Computed properties of La5SeP4 (R-3m)

This crystal was derived from Sc5SeS4 (R-3m) by replacing S by P, then replacing Sc by La.

r2SCAN: meta-GGA DFT (our DFT code), gave the structure
PBEsol: plane-wave DFT (our DFT code), relaxed for itself
PET-MAD-S 1.6: machine-learned potential, relaxed for itself
GAM: plane-wave DFT (VASP), at the r2SCAN geometry

Computing times, on virtual CPUs of a shared Intel Xeon server
Method | k-points | One run
r2SCAN (our DFT code) | 9×9×9 | 3 min on 2 CPUs
r2SCAN (VASP) | 9×9×9 | not given
PBEsol (our DFT code) | 9×9×9 | 3 min on 1 CPU
GAM (VASP) | 9×9×9 | not given
r2SCAN+rVV10 (our DFT code) | 9×9×9 | 2.3 min on 1 CPU
HSE06 (our DFT code) | 9×9×9 | 2.1 min on 16 CPUs
PET-MAD-S 1.6 | n/a | under 1 s on 1 CPU
One run is the wall time to compute the 10-atom cell from scratch, at fixed geometry with those k-points, plus any analysis of its bands, orbitals and charges, which differs between methods.

The formation energy's elemental references include orthorhombic P. GAM is a nonseparable gradient functional of the Minnesota family, made for molecules, including those with transition metals. The density of states is a broadened average over interpolated bands, and can be 20% or more from the value at the Fermi level itself.

The crystal is trigonal (R-3m). Its primitive cell in extended XYZ format, in Å:
10
Lattice="2.1466 3.7181 0 -2.1466 3.7181 0 0 -2.4787 17.5814" pbc="T T T"
P 0 0 5.277
P 0 4.957 12.304
P 0 0 15.825
P 0 4.957 1.756
La 0 0 0
La 0 0 10.707
La 0 4.957 6.874
La 0 2.479 3.446
La 0 2.479 14.135
Se 0 2.479 8.791

Method | Formation energy (eV/atom) | Volume per atom (Å³) | Bulk modulus (GPa) | Density of states at E_F (states/eV per atom)
r2SCAN | −1.960 | 28.06 | n/a | 0.24
PBEsol | −1.698 | 26.86 | n/a | 0.24
PET-MAD-S 1.6 | −1.958 | 27.74 | 68 | n/a
GAM | n/a | n/a | n/a | 0.44

It has no band gap in r2SCAN, and the states at the Fermi level are mainly La d. It has none in HSE06 either.

At 0 K, PET-MAD-S 1.6 finds no imaginary vibration in a supercell of 40 atoms.